Ca2CoO2Cl2 (I4/mmm)

Ca2CoO2Cl2 was derived from Ca2CuO2Cl2 (I4/mmm) by replacing Cu by Co.

Method
Structure relaxed by PBEsol in the program GPAW. Also run on that structure: r2SCAN (VASP). Relaxed separately: the machine-learned potential MACE-MPA-0.

Computing times, on virtual CPUs of a shared server
Method | k-points | One run
PBEsol (GPAW) | 9×9×9 | 8.8 min on 8 CPUs
r2SCAN (VASP) | 9×9×9 | not given
MACE-MPA-0 | n/a | under 1 s on 1 CPU
One run is the wall time to compute the 7-atom cell from scratch, at fixed geometry with those k-points, plus any analysis of its bands, orbitals and charges, which differs between methods.

A machine-learned potential finds that this structure, once disturbed, distorts and gains at least 9 meV per atom. The density of states is a broadened average over interpolated bands, and can be 20% or more from the value at the Fermi level itself. PBEsol often misses the gap of magnetic compounds like this one. The spins were started parallel, and another order may lie lower.

Structure
{"space_group": "I4/mmm (No. 139)", "abc_angstrom": [3.868, 3.868, 14.496], "angles": [90, 90, 90], "sites": [["O", "4c", 0, 0.5, 0], ["Cl", "4e", 0, 0, 0.1798], ["Ca", "4e", 0, 0, 0.3961], ["Co", "2a", 0, 0, 0]]}

Stability
At 0 K, MACE-MPA-0 finds it unstable, with imaginary vibration in a supercell of 28 atoms (down to 91i cm⁻¹).

Properties
Property | Method and value
Formation energy (eV/atom) | PBEsol gives −2.104
Spin moment per atom (μB) | PBEsol gives 0.32, r2SCAN gives 0.37
Volume per atom (Å³) | PBEsol gives 15.49, MACE-MPA-0 gives 16.67
Bulk modulus (GPa) | MACE-MPA-0 gives 55
Density of states at E_F (states/eV per atom) | PBEsol gives 0.46, r2SCAN gives 0.10

It has no band gap in PBEsol, and the states at the Fermi level are mainly Co d. In Quantum ESPRESSO, PBEsol gives a density of states at E_F of 0.54 states/eV per atom.